Crystal record: Y6S3Te2Se4 (P1)

This crystal was built from Bi2SSe2 (R3m) by replacing Bi by Y, then replacing 33.3% of the Se by Te in an ordered pattern.

The geometry is from r2SCAN+D3(BJ) (VASP, 450 eV cutoff). Single-point runs followed with G0W0@r2SCAN (VASP).

Computing times, on virtual CPUs of a shared Intel Xeon server
Method | k-points | One run
r2SCAN+D3(BJ) (VASP) | 5×5×3 | not given
r2SCAN+D3(BJ) (GPAW) | 5×5×3 | 15 min on 8 CPUs
r2SCAN+rVV10 (VASP) | 5×5×3 | not given
HSE06+D3(BJ) (VASP) | 3×3×2 | not given
G0W0@r2SCAN (VASP) | 2×2×2 | not given
evGW0@r2SCAN (VASP) | 2×2×2 | not given
One run is the wall time to compute the 15-atom cell from scratch, at fixed geometry with those k-points, plus any analysis of its bands, orbitals and charges, which differs between methods.

The G0W0@r2SCAN gap is rough, as its basis and k-mesh aren't fully converged. Spin-orbit coupling is left out of the properties listed below, though the crystal holds Te. The formation energy's elemental references include the S8 molecule.

Method | Band gap (eV) | Formation energy (eV/atom) | Volume per atom (Å³) | Harmonic-mean hole mass (m_e)
r2SCAN+D3(BJ) | 2.11 | −2.099 | 28.80 | 1.00
G0W0@r2SCAN | 2.86 | n/a | n/a | n/a

In r2SCAN+D3(BJ) the gap is indirect; the valence edge is mainly Te p, Se p and S p; the conduction edge is mainly Y d. The self-consistent evGW0@r2SCAN in the program VASP gives a band gap of 2.92 eV. The hybrid DD-PBE0 in the program VASP has no result, as it needs a permittivity, and no sound one was reached.

At 0 K, the machine-learned potential MACE-MPA-0+D3(BJ) finds no imaginary vibration in a supercell of 60 atoms. Its r2SCAN+D3(BJ) energy of mixing from Y2SSe2 and Y2STe2 in the R3m structure is +13 meV/atom.

The crystal is triclinic (P1). Its primitive cell in fractional coordinates:
a, b, c = 7.188, 7.188, 9.949 Å; α, β, γ = 103.94°, 96.8°, 59.98°
S 0.0045 0.8277 0.4824
S 0.3358 0.156 0.4826
S 0.6613 0.499 0.4825
Te 0.0043 0.3849 0.1693
Te 0.3299 0.9368 0.7997
Se 0.3329 0.7182 0.1393
Se 0.6612 0.0461 0.1395
Se 0.6687 0.2664 0.7991
Se 0.9999 0.5977 0.7989
Y 0.9918 0.9922 0.9977
Y 0.3402 0.3403 0.9978
Y 0.669 0.6629 0.9975
Y 0.3332 0.5262 0.5974
Y 0.6738 0.8656 0.5973
Y 0.9935 0.2056 0.5954